Cu4Bi (I4/m)

Cu4Bi was derived from Cu4As (I4/m) by replacing As by Bi.

Our DFT code relaxed the cell in PBEsol, with our DFT code's soft PAW datasets, plane waves to 420 eV, Gaussian smearing of 0.1 eV. A copy was also relaxed with the hybrid HSE06 (our DFT code), the machine-learned potential MACE-MPA-0 and the hybrid HSE12 (our DFT code).

Computing times, on virtual CPUs of a shared AMD EPYC server
Method | k-points | One run
PBEsol (our DFT code) | 11×11×11 | 46 s on 1 CPU
r2SCAN (our DFT code) | 11×11×11 | 36 s on 1 CPU
HSE06 (our DFT code) | 9×9×9 | 34 s on 8 CPUs
HSE12 (our DFT code) | 9×9×9 | 33 s on 8 CPUs
MACE-MPA-0 | n/a | under 1 s on 1 CPU
One run is the wall time to compute the 5-atom cell from scratch, at fixed geometry with those k-points, plus any analysis of its bands, orbitals and charges, which differs between methods.

A machine-learned potential finds that this structure, once disturbed, distorts and gains at least 72 meV per atom. HSE06 tends to make a metal's bands too wide and its moments too large, so a GGA is often nearer to measurement. HSE12 tends to make a metal's bands too wide and its moments too large, so a GGA is often nearer to measurement. HSE12 is a refit of the screened hybrid HSE06, with more exact exchange. The density of states is a broadened average over interpolated bands, and can be 20% or more from the value at the Fermi level itself.

Tetragonal, I4/m (No. 87), with a = 6.290 Å, c = 3.688 Å
Cu 8h (0.176, 0.405, 0)
Bi 2a (0, 0, 0)

Property | PBEsol | HSE06 | MACE-MPA-0 | HSE12
Formation energy (eV/atom) | 0.209 | 0.124 | 0.196 | n/a
Volume per atom (Å³) | 14.59 | 15.33 | 15.29 | 15.31
Density of states at E_F (states/eV per atom) | 0.31 | 0.23 | n/a | 0.21
Highest phonon at Γ (cm⁻¹) | 187 | 171 | 177 | 170

It has no band gap in PBEsol. It has none in HSE06 or HSE12 either. Local-orbital LDA in the program SIESTA has no result, as it relaxes the crystal to another structure.

At 0 K, PBEsol finds it unstable against strain. In PBEsol it is unstable against its elements.